Computed properties of AgAu4PbSn2 (Pmm2)

This crystal was derived from AgAu4InSn2 (Pmm2; itself made from Au3In by substitution) by replacing In by Pb.

Method
Structure relaxed by PBEsol in the program VASP.

Computing times, on virtual CPUs of a shared Intel Xeon server
Method | k-points | One run
PBEsol (VASP) | 7×6×8 | 4.3 min on 1 CPU
One run is the wall time to compute the 8-atom cell from scratch, at fixed geometry with those k-points, plus any analysis of its bands, orbitals and charges, which differs between methods.

The cell's proportions changed by 33% as it relaxed. A machine-learned potential finds that this structure, once disturbed, distorts and gains at least 26 meV per atom. The density of states is a broadened average over interpolated bands, and can be 20% or more from the value at the Fermi level itself.

Properties
Formation energy (eV/atom): PBEsol gives −0.015
Volume per atom (Å³): PBEsol gives 20.96
Density of states at E_F (states/eV per atom): PBEsol gives 0.34

It has no band gap in PBEsol. r2SCAN in the program VASP has no result, as its relaxation didn't settle in 14 steps. The machine-learned potential PET-MAD-S 1.6 has no result, as it relaxes the crystal to another structure.

Structure
The crystal is orthorhombic (Pmm2). Its primitive cell in POSCAR format:
AgAu4PbSn2
1.0
4.44 0 0
0 6.8591 0
0 0 5.5054
Ag Pb Sn Au
1 1 2 4
Direct
0 0 0.633
0.5 0.5 0.4132
0 0.7678 0.1382
0 0.2322 0.1382
0 0.5 0.7575
0.5 0 0.3041
0.5 0.7904 0.8078
0.5 0.2096 0.8078